Cd2ZnF6 (P-3m1)

This crystal was modelled from Cd2HgF6 (P-3m1; itself made from CdF2 by substitution) by replacing Hg by Zn.

The geometry is from PBEsol (Quantum ESPRESSO, 45 Ry cutoff) under symmetry constraints. Single-point runs followed with G0W0@PBEsol (VASP). Values from the machine-learned potential SevenNet-l3i5 and rSCAN (VASP) follow a separate relaxation.

Computing times, on virtual CPUs of a shared Intel Xeon server
Method | k-points | One run
PBEsol (Quantum ESPRESSO) | 7×7×3 | 2.5 min on 1 CPU
rSCAN (VASP) | 7×7×3 | not given
PBE0@PBE (GPAW) | 4×4×2 | not given
G0W0@PBEsol (VASP) | 3×3×1 | not given
SevenNet-l3i5 | n/a | 1.1 s on 1 CPU
One run is the wall time to compute the 9-atom cell from scratch, at fixed geometry with those k-points, plus any analysis of its bands, orbitals and charges, which differs between methods.

A machine-learned potential finds that this structure, once disturbed, distorts and gains at least 37 meV per atom. The G0W0@PBEsol k-mesh misses a band edge, which was reached by a step of 0.16 eV along the PBEsol bands.

The crystal is trigonal, P-3m1 (No. 164), with a = 3.764 Å, c = 8.937 Å. Its sites are F 2d (2/3, 1/3, 0.068), 2c (0, 0, 0.230), 2d (1/3, 2/3, 0.413); Cd 2d (2/3, 1/3, 0.323); Zn 1a (0, 0, 0). Zn has 8 F at 2.06 to 2.26 Å; Cd has 8 F at 2.28 to 2.36 Å.

At 0 K, PBEsol finds no imaginary vibration at the zone centre, though SevenNet-l3i5 finds it unstable, with imaginary vibration in a supercell of 36 atoms (down to 117i cm⁻¹).

Band gap (eV): PBEsol gives 2.78, G0W0@PBEsol gives 5.45, rSCAN gives 3.53
Formation energy (eV/atom): PBEsol gives −2.157, SevenNet-l3i5 gives −2.214, rSCAN gives −2.488
Volume per atom (Å³): PBEsol gives 12.18, SevenNet-l3i5 gives 12.87, rSCAN gives 12.16
Bulk modulus (GPa): PBEsol gives 112, SevenNet-l3i5 gives 94
Harmonic-mean electron mass (m_e): PBEsol gives 0.373, rSCAN gives 0.404
Mean electronic permittivity: PBEsol gives 2.90
Shear modulus (GPa): PBEsol gives 23, SevenNet-l3i5 gives 19

In PBEsol the gap is indirect; the valence edge is mainly F p; the conduction edge is mainly Cd s and Zn s.